Crystal record: K2YScTe8 (P422)

K2YScTe8 was built from KGdTe4 (P4/nbm) by replacing Gd by Sc, then replacing 50% of the Sc by Y in an ordered pattern.

The geometry is from HSE06 (our DFT code, 420 eV cutoff) under symmetry constraints. Values from r2SCAN (our DFT code), the machine-learned potential PET-OMat-S and MS1 (VASP) follow a separate relaxation.

Computing times, on virtual CPUs of a shared AMD EPYC server
Method | k-points | One run
HSE06 (our DFT code) | 5×5×4 | 92 s on 8 CPUs
r2SCAN (our DFT code) | 5×5×4 | 2.4 min on 1 CPU
MS1 (VASP) | 5×5×4 | not given
MS2 (GPAW) | 5×5×4 | not given
sX-LDA (VASP) | 3×3×2 | not given
PET-OMat-S | n/a | under 1 s on 1 CPU
One run is the wall time to compute the 12-atom cell from scratch, at fixed geometry with those k-points, plus any analysis of its bands, orbitals and charges, which differs between methods.

Spin-orbit coupling is left out of the properties listed below, though the crystal holds Te. MS1 is a meta-GGA “made simple”, with one fitted parameter. MS1 typically makes a semiconductor's gap 0.6 eV too narrow.

data_K2YScTe8
_symmetry_space_group_name_H-M 'P422'
_symmetry_Int_Tables_number 89
_cell_length_a 6.755
_cell_length_b 6.755
_cell_length_c 8.78
_cell_angle_alpha 90
_cell_angle_beta 90
_cell_angle_gamma 90
loop_
_atom_site_label
_atom_site_fract_x
_atom_site_fract_y
_atom_site_fract_z
K1 0 0 0
K2 0.5 0.5 0
Te1 0.3625 0.1537 0.2984
Y1 0 0 0.5
Sc1 0.5 0.5 0.5

K has 8 Te at 3.63 to 3.73 Å; Y has 8 Te at 3.19 Å; Sc has 8 Te at 3.08 Å.

At 0 K, PBEsol in our DFT code finds no imaginary vibration at the zone centre.

Property | HSE06 | r2SCAN | PET-OMat-S | MS1
Band gap (eV) | 0.43 | 0.13 | n/a | 0.08
Formation energy (eV/atom) | −1.030 | −1.035 | −0.891 | −0.976
Volume per atom (Å³) | 33.38 | 33.51 | 34.04 | 33.85
Bulk modulus (GPa) | 30 | 30 | 27 | n/a
Shear modulus (GPa) | 17 | 18 | 15 | n/a
Debye temperature from elasticity (K) | 190 | 192 | 179 | n/a